Relaxed structures: Na16Ba6N

One point defect at a time was put into Na16Ba6N: Na vacancy (8-fold site); Ba vacancy; H interstitial. The perfect cell has 46 atoms. Its lattice was held, and the atoms relaxed.

Na16Ba6N (Im-3m), relaxed in r2SCAN:
{"group": "Im-3m", "cell": {"a": 12.432}, "sites": [["Ba", "12e", 0, 0, 0.2269], ["N", "2a", 0, 0, 0], ["Na", "8c", 0.25, 0.25, 0.25], ["Na", "24h", 0, 0.3465, 0.3465]]}

Na16Ba6N (Im-3m), relaxed in PBEsol:
{"group": "Im-3m", "cell": {"a": 12.197}, "sites": [["Ba", "12e", 0, 0, 0.227], ["N", "2a", 0, 0, 0], ["Na", "8c", 0.25, 0.25, 0.25], ["Na", "24h", 0, 0.3465, 0.3465]]}

Na16Ba6N (Im-3m), relaxed in r2SCAN+D4:
{"group": "Im-3m", "cell": {"a": 12.407}, "sites": [["Ba", "12e", 0, 0, 0.2271], ["N", "2a", 0, 0, 0], ["Na", "8c", 0.25, 0.25, 0.25], ["Na", "24h", 0, 0.3465, 0.3465]]}

A neutral Na vacancy (8-fold site) in Na16Ba6N (Im-3m), 46-atom cell, relaxed in r2SCAN:
{"group": "Amm2", "cell": {"a": 12.432, "b": 17.582, "c": 17.582}, "sites": [["Ba", "4c", 0.228, 0, 0.0006], ["Ba", "4c", 0.2748, 0, 0.5004], ["Ba", "4d", 0, 0.1138, 0.8908], ["Ba", "4d", 0, 0.114, 0.1156], ["Ba", "4e", 0.5, 0.1137, 0.614], ["Ba", "4e", 0.5, 0.114, 0.3862], ["N", "2a", 0, 0, 0.0006], ["N", "2b", 0.5, 0, 0.4992], ["Na", "2a", 0, 0, 0.3432], ["Na", "2b", 0.5, 0, 0.1537], ["Na", "2b", 0.5, 0, 0.8431], ["Na", "4c", 0.239, 0, 0.7469], ["Na", "4c", 0.2514, 0, 0.2503], ["Na", "4d", 0, 0.1542, 0.4986], ["Na", "4e", 0.5, 0.1522, 0.9997], ["Na", "8f", 0.149, 0.1707, 0.6726], ["Na", "8f", 0.1539, 0.1738, 0.3267], ["Na", "8f", 0.2502, 0.2496, 0.501], ["Na", "8f", 0.3444, 0.1717, 0.8263], ["Na", "8f", 0.3463, 0.1741, 0.1735]]}

A neutral Na vacancy (8-fold site) in Na16Ba6N (Im-3m), 46-atom cell, relaxed in PBEsol:
{"group": "Amm2", "cell": {"a": 12.197, "b": 17.25, "c": 17.25}, "sites": [["Ba", "4c", 0.2278, 0, 0.0006], ["Ba", "4c", 0.2744, 0, 0.5002], ["Ba", "4d", 0, 0.1141, 0.1159], ["Ba", "4d", 0, 0.1143, 0.8912], ["Ba", "4e", 0.5, 0.1138, 0.6139], ["Ba", "4e", 0.5, 0.1141, 0.3862], ["N", "2a", 0, 0, 0.001], ["N", "2b", 0.5, 0, 0.4988], ["Na", "2a", 0, 0, 0.3431], ["Na", "2b", 0.5, 0, 0.1536], ["Na", "2b", 0.5, 0, 0.8421], ["Na", "4c", 0.2371, 0, 0.7468], ["Na", "4c", 0.2515, 0, 0.2503], ["Na", "4d", 0, 0.1527, 0.499], ["Na", "4e", 0.5, 0.1522, 0.9996], ["Na", "8f", 0.1482, 0.17, 0.6726], ["Na", "8f", 0.1538, 0.1739, 0.3267], ["Na", "8f", 0.25, 0.2496, 0.501], ["Na", "8f", 0.3442, 0.1715, 0.8262], ["Na", "8f", 0.3461, 0.1743, 0.1735]]}

A neutral Ba vacancy in Na16Ba6N (Im-3m), 46-atom cell, relaxed in r2SCAN:
{"group": "P4mm", "cell": {"a": 12.432, "c": 12.432}, "sites": [["Ba", "1a", 0, 0, 0.7601], ["Ba", "1b", 0.5, 0.5, 0.2749], ["Ba", "1b", 0.5, 0.5, 0.7286], ["Ba", "4e", 0, 0.2143, 0.0088], ["Ba", "4f", 0.273, 0.5, 0.5027], ["N", "1a", 0, 0, 0.9663], ["N", "1b", 0.5, 0.5, 0.5034], ["Na", "4d", 0.1534, 0.1534, 0.4917], ["Na", "4d", 0.2498, 0.2498, 0.7494], ["Na", "4d", 0.2571, 0.2571, 0.2533], ["Na", "4d", 0.3457, 0.3457, 0.9992], ["Na", "4e", 0, 0.3466, 0.6517], ["Na", "4e", 0, 0.354, 0.3517], ["Na", "4f", 0.15, 0.5, 0.8498], ["Na", "4f", 0.1525, 0.5, 0.1517]]}

A neutral Ba vacancy in Na16Ba6N (Im-3m), 46-atom cell, relaxed in PBEsol:
{"group": "P4mm", "cell": {"a": 12.197, "c": 12.197}, "sites": [["Ba", "1a", 0, 0, 0.7588], ["Ba", "1b", 0.5, 0.5, 0.2751], ["Ba", "1b", 0.5, 0.5, 0.7288], ["Ba", "4e", 0, 0.215, 0.0085], ["Ba", "4f", 0.2727, 0.5, 0.5031], ["N", "1a", 0, 0, 0.9663], ["N", "1b", 0.5, 0.5, 0.5037], ["Na", "4d", 0.1534, 0.1534, 0.4915], ["Na", "4d", 0.2496, 0.2496, 0.7492], ["Na", "4d", 0.2581, 0.2581, 0.2542], ["Na", "4d", 0.3457, 0.3457, 0.9992], ["Na", "4e", 0, 0.3465, 0.6515], ["Na", "4e", 0, 0.3542, 0.3518], ["Na", "4f", 0.1501, 0.5, 0.8496], ["Na", "4f", 0.1522, 0.5, 0.1514]]}

A neutral H interstitial in Na16Ba6N (Im-3m), 46-atom cell, relaxed in r2SCAN:
{"group": "R3m", "cell": {"a": 17.582, "c": 21.533}, "sites": [["Ba", "9b", 0.0749, 0.1497, 0.9202], ["Ba", "9b", 0.0753, 0.1506, 0.4199], ["Ba", "9b", 0.1479, 0.0739, 0.0761], ["Ba", "9b", 0.1511, 0.0756, 0.5717], ["H", "3a", 0, 0, 0.1321], ["N", "3a", 0, 0, 0.4955], ["N", "3a", 0, 0, 0.9857], ["Na", "3a", 0, 0, 0.2386], ["Na", "3a", 0, 0, 0.7437], ["Na", "9b", 0.0012, 0.5006, 0.7489], ["Na", "9b", 0.0016, 0.5008, 0.2459], ["Na", "9b", 0.0967, 0.5484, 0.8996], ["Na", "9b", 0.102, 0.551, 0.3947], ["Na", "9b", 0.2168, 0.4337, 0.4307], ["Na", "9b", 0.2175, 0.4351, 0.9356], ["Na", "18c", 0.0117, 0.3341, 0.3315], ["Na", "18c", 0.0141, 0.3341, 0.831]]}

A neutral H interstitial in Na16Ba6N (Im-3m), 46-atom cell, relaxed in PBEsol:
{"group": "R3m", "cell": {"a": 17.25, "c": 21.126}, "sites": [["Ba", "9b", 0.075, 0.1501, 0.9201], ["Ba", "9b", 0.0754, 0.1507, 0.4202], ["Ba", "9b", 0.1482, 0.0741, 0.0758], ["Ba", "9b", 0.1512, 0.0756, 0.5722], ["H", "3a", 0, 0, 0.1323], ["N", "3a", 0, 0, 0.4961], ["N", "3a", 0, 0, 0.9864], ["Na", "3a", 0, 0, 0.2412], ["Na", "3a", 0, 0, 0.7441], ["Na", "9b", 0.0007, 0.5004, 0.7486], ["Na", "9b", 0.0016, 0.5008, 0.2459], ["Na", "9b", 0.0981, 0.5491, 0.8986], ["Na", "9b", 0.1019, 0.551, 0.3947], ["Na", "9b", 0.217, 0.434, 0.4311], ["Na", "9b", 0.2179, 0.4357, 0.9351], ["Na", "18c", 0.0121, 0.3339, 0.3312], ["Na", "18c", 0.0141, 0.3341, 0.8309]]}

A neutral H interstitial in Na16Ba6N (Im-3m), 46-atom cell, relaxed in r2SCAN+D4:
{"group": "R3m", "cell": {"a": 17.546, "c": 21.49}, "sites": [["Ba", "9b", 0.075, 0.1499, 0.9204], ["Ba", "9b", 0.0755, 0.151, 0.4191], ["Ba", "9b", 0.1479, 0.0739, 0.0762], ["Ba", "9b", 0.151, 0.0755, 0.5711], ["H", "3a", 0, 0, 0.1327], ["N", "3a", 0, 0, 0.4954], ["N", "3a", 0, 0, 0.986], ["Na", "3a", 0, 0, 0.2392], ["Na", "3a", 0, 0, 0.745], ["Na", "9b", 0.0003, 0.5001, 0.246], ["Na", "9b", 0.0018, 0.5009, 0.7486], ["Na", "9b", 0.0973, 0.5487, 0.8993], ["Na", "9b", 0.1013, 0.5507, 0.3952], ["Na", "9b", 0.2168, 0.4336, 0.431], ["Na", "9b", 0.2175, 0.4349, 0.9355], ["Na", "18c", 0.0112, 0.3338, 0.3315], ["Na", "18c", 0.0146, 0.3341, 0.8309]]}
